Relaxed structures: LuTaO4

Films of LuTaO4 with (010) faces were cut to different thicknesses. Each has the bulk's composition, and bare surfaces. Indices refer to the conventional cell of the ordered crystal (Pc). The in-plane lattice was held at the bulk's, and all atoms relaxed.

The (010) surface of LuTaO4 (Pc), 5.0 Å film, relaxed in LDA:
12
Lattice="5.454 0.0003 0 -0.4829 5.08 0 0 0 17.6048" pbc="T T F"
O -0.077 2.706 6.66
O 2.08 4.914 6.66
Lu 3.97 1.27 7.608
Ta 1.001 3.81 7.643
O 2.349 2.552 8.33
O -0.346 5.068 8.33
O 5.076 2.552 9.275
O 2.381 5.068 9.275
Lu 1.243 1.27 9.997
Ta 3.728 3.81 9.962
O 2.649 2.707 10.944
O 4.807 4.914 10.944

The (010) surface of LuTaO4 (Pc), 10.1 Å film, relaxed in LDA:
24
Lattice="5.454 0.0003 0 -0.4829 5.08 0 0 0 22.6383" pbc="T T F"
O -0.043 2.694 6.572
O 2.045 4.926 6.572
Lu 3.97 1.27 7.518
Ta 1.001 3.81 7.587
O 2.392 2.577 8.316
O -0.39 5.043 8.316
O 5.118 2.614 9.115
O 2.338 5.007 9.115
Ta 3.728 3.81 9.785
Lu 1.243 1.27 10.09
O 4.962 0.014 10.903
O 2.978 2.526 10.903
O 2.235 0.014 11.735
O 0.251 2.526 11.735
Lu 3.97 1.27 12.548
Ta 1.001 3.81 12.854
O 2.391 2.613 13.523
O -0.389 5.007 13.523
O 5.119 2.577 14.323
O 2.337 5.043 14.323
Lu 1.243 1.27 15.12
Ta 3.728 3.81 15.052
O 2.684 2.694 16.066
O 4.772 4.926 16.066

The (010) surface of LuTaO4 (Pc), 15.1 Å film, relaxed in LDA:
36
Lattice="5.454 0.0003 0 -0.4829 5.08 0 0 0 27.6718" pbc="T T F"
O -0.043 2.7 6.53
O 2.045 4.92 6.53
Lu 3.97 1.27 7.489
Ta 1.001 3.81 7.548
O 2.372 2.569 8.298
O -0.369 5.051 8.298
O 5.083 2.605 9.062
O 2.374 5.015 9.062
Ta 3.728 3.81 9.763
Lu 1.243 1.27 10.038
O 2.977 2.543 10.903
O 4.479 5.078 10.903
O 2.197 0.017 11.636
O 0.288 2.523 11.636
Lu 3.97 1.27 12.493
Ta 1.001 3.81 12.784
O 2.336 2.603 13.568
O -0.334 5.017 13.568
O 5.063 2.603 14.104
O 2.393 5.017 14.104
Ta 3.728 3.81 14.887
Lu 1.243 1.27 15.179
O 4.924 0.017 16.036
O 3.015 2.524 16.036
O 0.25 2.543 16.769
O 1.752 5.078 16.769
Lu 3.97 1.27 17.634
Ta 1.001 3.81 17.909
O 2.356 2.605 18.61
O -0.353 5.015 18.61
O 5.099 2.569 19.374
O 2.358 5.051 19.374
Ta 3.728 3.81 20.124
Lu 1.243 1.27 20.183
O 2.684 2.7 21.141
O 4.772 4.92 21.142
